CoPt3 (C2/m)

The starting structure is a calculated one from the Alexandria database (agm003163722).

How was it computed?
The geometry is from r2SCAN (our DFT code, 500 eV cutoff) under symmetry constraints. Values from the hybrid HSE06 (our DFT code) and PBEsol (our DFT code) follow a separate relaxation.

Computing times, on virtual CPUs of a shared AMD EPYC server
Method | k-points | One run
r2SCAN (our DFT code) | 13×13×8 | 3.2 min on 1 CPU
PBEsol (our DFT code) | 13×13×8 | 1.7 min on 1 CPU
r2SCAN (our DFT code, second run) | 13×13×8 | 2.1 min on 1 CPU
mBEEF (VASP) | 13×13×8 | not given
HSE12s (our DFT code) | 11×11×7 | 66 s on 12 CPUs
HSE06 (our DFT code) | 11×11×7 | 60 s on 12 CPUs
PBEsol+DMFT (w2dynamics) | 14×8×14 | not given
One run is the wall time to compute the 4-atom cell from scratch, at fixed geometry with those k-points, plus any analysis of its bands, orbitals and charges, which differs between methods. DMFT's k-points and times are for primitive cells, which can have fewer atoms, and one run covers its bands and all the iterations of its loop.

r2SCAN tends to overstate a metal's moments. HSE06 tends to make a metal's bands too wide and its moments too large, so a GGA is often nearer to measurement. Bulk CoPt3 was computed with parallel spins. At its relaxed geometry under PBEsol, the lower of two antiparallel starts ends about 85 meV per magnetic atom higher, and no other order was tried. A review of the runs doubts the spin moment per atom from mBEEF (VASP), as the run may have ended in a false, metastable or unconverged electronic or spin state.

What does the calculation predict?
Property | r2SCAN | HSE06 | PBEsol
Formation energy (eV/atom) | −0.090 | −0.328 | −0.031
Spin moment per atom (μB) | 0.78 | 0.86 | 0.70
Volume per atom (Å³) | 14.48 | 14.71 | 14.11
Bulk modulus (GPa) | n/a | 227 | 268

It has no band gap in r2SCAN, and the states at the Fermi level are mainly Pt d and Co d. It has none in HSE12s or HSE06 either. Dynamical mean-field theory (PBEsol+DMFT in w2dynamics; U = 7.3 eV and J = 0.88 eV on Co d) describes the paramagnet at 600 K. Such results depend on U and J. The paramagnet is a metal whose quasiparticles are damped, so its mass enhancement is rough. It has a mass enhancement of 3.0 and unscreened d moments of up to 1.7 μB.

What has been measured?
The measured saturation moment per atom is 0.6 μB (Wiekhorst et al., 2003; on samples of about this composition whose sites are disordered; it includes the orbital moment), while r2SCAN gives 0.78 μB.

What is known of its stability?
At 0 K, r2SCAN finds no imaginary vibration at the zone centre.

Where are the atoms?
data_CoPt3
_symmetry_space_group_name_H-M 'C2/m'
_symmetry_Int_Tables_number 12
_cell_length_a 9.088
_cell_length_b 2.743
_cell_length_c 4.727
_cell_angle_alpha 90
_cell_angle_beta 100.63
_cell_angle_gamma 90
loop_
_atom_site_label
_atom_site_fract_x
_atom_site_fract_y
_atom_site_fract_z
Co1 0 0 0
Pt1 0 0.5 0.5
Pt2 0.7449 0 0.2444